Ba2GaNbO6 (P4/mmm)

The starting structure is that of BaSnO3 (Pm-3m), with Sn replaced by equal parts of Ga and Nb in one ordered arrangement.

How was it computed?
Our DFT code relaxed the cell in HSE06, with our DFT code's soft PAW datasets, plane waves to 420 eV, Gaussian smearing of 0.02 eV, and energies, forces and stresses corrected to twice the k-points along each axis by r2SCAN's change. That geometry also served for G0W0@PBEsol (VASP). A copy was also relaxed with r2SCAN (our DFT code).

Computing times, on virtual CPUs of a shared Intel Xeon server
Method | k-points | One run
HSE06 (our DFT code) | 4×4×2 | 5.7 min on 1 CPU
r2SCAN (our DFT code) | 7×7×3 | 53 s on 1 CPU
TASK (VASP) | 7×7×3 | not given
r2SCAN+D3(BJ)-ATM (our DFT code) | 7×7×3 | 54 s on 1 CPU
DD-RSH-CAM (VASP) | 4×4×2 | not given
G0W0@PBEsol (VASP) | 4×4×2 | not given
evGW0@PBEsol (VASP) | 4×4×2 | not given
One run is the wall time to compute the 10-atom cell from scratch, at fixed geometry with those k-points, plus any analysis of its bands, orbitals and charges, which differs between methods. One run of DD-RSH-CAM (VASP) leaves out the run for its permittivity. Semilocal runs correct the energies, forces and stresses of HSE06 (our DFT code) for a coarse k-mesh, and a single run's time leaves them out.

The G0W0@PBEsol gap is rough, as its basis and k-mesh aren't fully converged. The HSE06 k-mesh is coarse, which can put its gap about 0.05 eV off.

Where are the atoms?
The crystal is tetragonal (P4/mmm). Its primitive cell in extended XYZ format, in Å:
10
Lattice="4.0145 0 0 0 0 -4.0145 0 8.174 0" pbc="T T T"
O 2.007 0 0
O 0 0 -2.007
O 0 2.143 0
O 2.007 4.087 0
O 0 4.087 -2.007
O 0 6.031 0
Ga 0 0 0
Nb 0 4.087 0
Ba 2.007 1.856 -2.007
Ba 2.007 6.318 -2.007

Nb has 6 O at 1.94 to 2.01 Å; Ga has 6 O at 2.01 to 2.14 Å.

What is known of its stability?
At 0 K, HSE06 finds it unstable, with imaginary vibration at the zone centre (down to 110i cm⁻¹).

What does the calculation predict?
Property | HSE06 | G0W0@PBEsol | r2SCAN
Band gap (eV) | 2.08 | 2.32 | 0.99
Formation energy (eV/atom) | −2.718 | n/a | −2.904
Volume per atom (Å³) | 13.17 | n/a | 13.28

In HSE06 the gap is indirect. The self-consistent evGW0@PBEsol in the program VASP gives a band gap of 2.70 eV. The hybrid DD-RSH-CAM in the program VASP disagrees on the band gap, giving 3.08 eV.